Relaxed structures: Ta5NbAs3P3

In Ta5NbAs3P3, one P atom in 9 (site 1 of 3) was replaced by B, C or S. All runs used one cell of 36 atoms, in which the atoms and the lattice relaxed.

Ta5NbAs3P3 (P3m1), relaxed in r2SCAN+SOC:
{"group": "P3m1", "cell": {"a": 3.362, "c": 20.334}, "sites": [["As", "1b", "1/3", "2/3", 0.4153], ["As", "1b", "1/3", "2/3", 0.7483], ["As", "1b", "1/3", "2/3", 0.9196], ["Nb", "1a", 0, 0, 0.1675], ["P", "1b", "1/3", "2/3", 0.086], ["P", "1b", "1/3", "2/3", 0.2489], ["P", "1b", "1/3", "2/3", 0.5818], ["Ta", "1a", 0, 0, 0.0062], ["Ta", "1a", 0, 0, 0.3287], ["Ta", "1a", 0, 0, 0.5018], ["Ta", "1a", 0, 0, 0.6618], ["Ta", "1a", 0, 0, 0.834]]}

Ta5NbAs3P3 (P3m1), relaxed in HSE06:
{"group": "P3m1", "cell": {"a": 3.345, "c": 20.309}, "sites": [["As", "1b", "1/3", "2/3", 0.0802], ["As", "1b", "1/3", "2/3", 0.2516], ["As", "1b", "1/3", "2/3", 0.5849], ["Nb", "1a", 0, 0, 0.8325], ["P", "1b", "1/3", "2/3", 0.4183], ["P", "1b", "1/3", "2/3", 0.7516], ["P", "1b", "1/3", "2/3", 0.9135], ["Ta", "1a", 0, 0, 0.1658], ["Ta", "1a", 0, 0, 0.3381], ["Ta", "1a", 0, 0, 0.4984], ["Ta", "1a", 0, 0, 0.6715], ["Ta", "1a", 0, 0, 0.9935]]}

B substituting for P (site 1 of 3) in Ta5NbAs3P3 (P3m1), 1 in 9, relaxed in r2SCAN:
{"group": "P31m", "cell": {"a": 5.803, "c": 20.305}, "sites": [["As", "1a", 0, 0, 0.4151], ["As", "1a", 0, 0, 0.7486], ["As", "1a", 0, 0, 0.9187], ["As", "2b", "1/3", "2/3", 0.4177], ["As", "2b", "1/3", "2/3", 0.746], ["As", "2b", "1/3", "2/3", 0.9188], ["B", "1a", 0, 0, 0.5819], ["Nb", "3c", 0, 0.6667, 0.168], ["P", "1a", 0, 0, 0.086], ["P", "1a", 0, 0, 0.2497], ["P", "2b", "1/3", "2/3", 0.086], ["P", "2b", "1/3", "2/3", 0.2496], ["P", "2b", "1/3", "2/3", 0.5818], ["Ta", "3c", 0, 0.6653, 0.8324], ["Ta", "3c", 0, 0.6654, 0.3303], ["Ta", "3c", 0, 0.6668, 0.0057], ["Ta", "3c", 0, 0.6819, 0.658], ["Ta", "3c", 0, 0.682, 0.5056]]}

B substituting for P (site 1 of 3) in Ta5NbAs3P3 (P3m1), 1 in 9, relaxed in PBEsol:
{"group": "P31m", "cell": {"a": 5.74, "c": 20.309}, "sites": [["As", "1a", 0, 0, 0.4151], ["As", "1a", 0, 0, 0.7483], ["As", "1a", 0, 0, 0.9189], ["As", "2b", "1/3", "2/3", 0.4178], ["As", "2b", "1/3", "2/3", 0.7456], ["As", "2b", "1/3", "2/3", 0.9191], ["B", "1a", 0, 0, 0.5818], ["Nb", "3c", 0, 0.6667, 0.1681], ["P", "1a", 0, 0, 0.0865], ["P", "1a", 0, 0, 0.2494], ["P", "2b", "1/3", "2/3", 0.0865], ["P", "2b", "1/3", "2/3", 0.2493], ["P", "2b", "1/3", "2/3", 0.5817], ["Ta", "3c", 0, 0.6652, 0.8325], ["Ta", "3c", 0, 0.6653, 0.3301], ["Ta", "3c", 0, 0.6668, 0.006], ["Ta", "3c", 0, 0.6814, 0.6579], ["Ta", "3c", 0, 0.6815, 0.5055]]}

B substituting for P (site 1 of 3) in Ta5NbAs3P3 (P3m1), 1 in 9, relaxed in HSE06:
{"group": "P31m", "cell": {"a": 5.769, "c": 20.299}, "sites": [["As", "1a", 0, 0, 0.4148], ["As", "1a", 0, 0, 0.7486], ["As", "1a", 0, 0, 0.919], ["As", "2b", "1/3", "2/3", 0.4173], ["As", "2b", "1/3", "2/3", 0.7462], ["As", "2b", "1/3", "2/3", 0.9192], ["B", "1a", 0, 0, 0.5819], ["Nb", "3c", 0, 0.6667, 0.168], ["P", "1a", 0, 0, 0.0865], ["P", "1a", 0, 0, 0.2491], ["P", "2b", "1/3", "2/3", 0.0865], ["P", "2b", "1/3", "2/3", 0.249], ["P", "2b", "1/3", "2/3", 0.5817], ["Ta", "3c", 0, 0.6654, 0.8325], ["Ta", "3c", 0, 0.6655, 0.3302], ["Ta", "3c", 0, 0.6668, 0.0059], ["Ta", "3c", 0, 0.6813, 0.6581], ["Ta", "3c", 0, 0.6814, 0.5054]]}

C substituting for P (site 1 of 3) in Ta5NbAs3P3 (P3m1), 1 in 9, relaxed in r2SCAN:
{"group": "P31m", "cell": {"a": 5.796, "c": 20.241}, "sites": [["As", "1a", 0, 0, 0.4152], ["As", "1a", 0, 0, 0.7484], ["As", "1a", 0, 0, 0.918], ["As", "2b", "1/3", "2/3", 0.4194], ["As", "2b", "1/3", "2/3", 0.7442], ["As", "2b", "1/3", "2/3", 0.9184], ["C", "1a", 0, 0, 0.5819], ["Nb", "3c", 0, 0.6668, 0.1683], ["P", "1a", 0, 0, 0.086], ["P", "1a", 0, 0, 0.2505], ["P", "2b", "1/3", "2/3", 0.086], ["P", "2b", "1/3", "2/3", 0.2501], ["P", "2b", "1/3", "2/3", 0.5818], ["Ta", "3c", 0, 0.6641, 0.8316], ["Ta", "3c", 0, 0.6643, 0.3311], ["Ta", "3c", 0, 0.6668, 0.0054], ["Ta", "3c", 0, 0.6868, 0.5065], ["Ta", "3c", 0, 0.6869, 0.657]]}

C substituting for P (site 1 of 3) in Ta5NbAs3P3 (P3m1), 1 in 9, relaxed in PBEsol:
{"group": "P31m", "cell": {"a": 5.735, "c": 20.236}, "sites": [["As", "1a", 0, 0, 0.0819], ["As", "1a", 0, 0, 0.2517], ["As", "1a", 0, 0, 0.5849], ["As", "2b", "1/3", "2/3", 0.0814], ["As", "2b", "1/3", "2/3", 0.2562], ["As", "2b", "1/3", "2/3", 0.5805], ["C", "1a", 0, 0, 0.4182], ["Nb", "3c", 0, 0.3332, 0.8316], ["P", "1a", 0, 0, 0.7498], ["P", "1a", 0, 0, 0.9135], ["P", "2b", "1/3", "2/3", 0.4183], ["P", "2b", "1/3", "2/3", 0.7502], ["P", "2b", "1/3", "2/3", 0.9135], ["Ta", "3c", 0, 0.3132, 0.3432], ["Ta", "3c", 0, 0.3132, 0.4935], ["Ta", "3c", 0, 0.3331, 0.9943], ["Ta", "3c", 0, 0.3358, 0.6691], ["Ta", "3c", 0, 0.336, 0.1683]]}

C substituting for P (site 1 of 3) in Ta5NbAs3P3 (P3m1), 1 in 9, relaxed in HSE06:
{"group": "P31m", "cell": {"a": 5.765, "c": 20.217}, "sites": [["As", "1a", 0, 0, 0.415], ["As", "1a", 0, 0, 0.7484], ["As", "1a", 0, 0, 0.9182], ["As", "2b", "1/3", "2/3", 0.4192], ["As", "2b", "1/3", "2/3", 0.7443], ["As", "2b", "1/3", "2/3", 0.9187], ["C", "1a", 0, 0, 0.5818], ["Nb", "3c", 0, 0.6668, 0.1684], ["P", "1a", 0, 0, 0.0866], ["P", "1a", 0, 0, 0.2499], ["P", "2b", "1/3", "2/3", 0.0866], ["P", "2b", "1/3", "2/3", 0.2496], ["P", "2b", "1/3", "2/3", 0.5817], ["Ta", "3c", 0, 0.6642, 0.8317], ["Ta", "3c", 0, 0.6644, 0.3309], ["Ta", "3c", 0, 0.6668, 0.0056], ["Ta", "3c", 0, 0.6866, 0.5064], ["Ta", "3c", 0, 0.6866, 0.6571]]}

S substituting for P (site 1 of 3) in Ta5NbAs3P3 (P3m1), 1 in 9, relaxed in r2SCAN:
{"group": "P31m", "cell": {"a": 5.823, "c": 20.305}, "sites": [["As", "1a", 0, 0, 0.0807], ["As", "1a", 0, 0, 0.2521], ["As", "1a", 0, 0, 0.5843], ["As", "2b", "1/3", "2/3", 0.0807], ["As", "2b", "1/3", "2/3", 0.2522], ["As", "2b", "1/3", "2/3", 0.5841], ["Nb", "3c", 0, 0.3333, 0.8324], ["P", "1a", 0, 0, 0.7508], ["P", "1a", 0, 0, 0.914], ["P", "2b", "1/3", "2/3", 0.4182], ["P", "2b", "1/3", "2/3", 0.7508], ["P", "2b", "1/3", "2/3", 0.914], ["S", "1a", 0, 0, 0.4182], ["Ta", "3c", 0, 0.3333, 0.9938], ["Ta", "3c", 0, 0.3335, 0.6711], ["Ta", "3c", 0, 0.3335, 0.1662], ["Ta", "3c", 0, 0.334, 0.3381], ["Ta", "3c", 0, 0.3341, 0.4983]]}

S substituting for P (site 1 of 3) in Ta5NbAs3P3 (P3m1), 1 in 9, relaxed in PBEsol:
{"group": "P31m", "cell": {"a": 5.759, "c": 20.315}, "sites": [["As", "1a", 0, 0, 0.4154], ["As", "1a", 0, 0, 0.748], ["As", "1a", 0, 0, 0.9196], ["As", "2b", "1/3", "2/3", 0.4157], ["As", "2b", "1/3", "2/3", 0.7477], ["As", "2b", "1/3", "2/3", 0.9196], ["Nb", "3c", 0, 0.6667, 0.1677], ["P", "1a", 0, 0, 0.0865], ["P", "1a", 0, 0, 0.2488], ["P", "2b", "1/3", "2/3", 0.0865], ["P", "2b", "1/3", "2/3", 0.2488], ["P", "2b", "1/3", "2/3", 0.5817], ["S", "1a", 0, 0, 0.5816], ["Ta", "3c", 0, 0.6664, 0.8339], ["Ta", "3c", 0, 0.6664, 0.3287], ["Ta", "3c", 0, 0.6667, 0.0065], ["Ta", "3c", 0, 0.6669, 0.5018], ["Ta", "3c", 0, 0.6669, 0.6616]]}

S substituting for P (site 1 of 3) in Ta5NbAs3P3 (P3m1), 1 in 9, relaxed in r2SCAN+SOC:
{"group": "P31m", "cell": {"a": 5.822, "c": 20.301}, "sites": [["As", "1a", 0, 0, 0.0807], ["As", "1a", 0, 0, 0.2521], ["As", "1a", 0, 0, 0.5843], ["As", "2b", "1/3", "2/3", 0.0807], ["As", "2b", "1/3", "2/3", 0.2522], ["As", "2b", "1/3", "2/3", 0.5842], ["Nb", "3c", 0, 0.3333, 0.8324], ["P", "1a", 0, 0, 0.7508], ["P", "1a", 0, 0, 0.914], ["P", "2b", "1/3", "2/3", 0.4182], ["P", "2b", "1/3", "2/3", 0.7508], ["P", "2b", "1/3", "2/3", 0.914], ["S", "1a", 0, 0, 0.4182], ["Ta", "3c", 0, 0.3333, 0.9938], ["Ta", "3c", 0, 0.3335, 0.6711], ["Ta", "3c", 0, 0.3335, 0.1662], ["Ta", "3c", 0, 0.3341, 0.3381], ["Ta", "3c", 0, 0.3341, 0.4983]]}

S substituting for P (site 1 of 3) in Ta5NbAs3P3 (P3m1), 1 in 9, relaxed in HSE06:
{"group": "P31m", "cell": {"a": 5.792, "c": 20.282}, "sites": [["As", "1a", 0, 0, 0.0805], ["As", "1a", 0, 0, 0.252], ["As", "1a", 0, 0, 0.5846], ["As", "2b", "1/3", "2/3", 0.0804], ["As", "2b", "1/3", "2/3", 0.2522], ["As", "2b", "1/3", "2/3", 0.5843], ["Nb", "3c", 0, 0.3333, 0.8324], ["P", "1a", 0, 0, 0.7513], ["P", "1a", 0, 0, 0.9134], ["P", "2b", "1/3", "2/3", 0.4183], ["P", "2b", "1/3", "2/3", 0.7513], ["P", "2b", "1/3", "2/3", 0.9134], ["S", "1a", 0, 0, 0.4183], ["Ta", "3c", 0, 0.3333, 0.9936], ["Ta", "3c", 0, 0.3336, 0.6713], ["Ta", "3c", 0, 0.3336, 0.166], ["Ta", "3c", 0, 0.3336, 0.3381], ["Ta", "3c", 0, 0.3336, 0.4985]]}
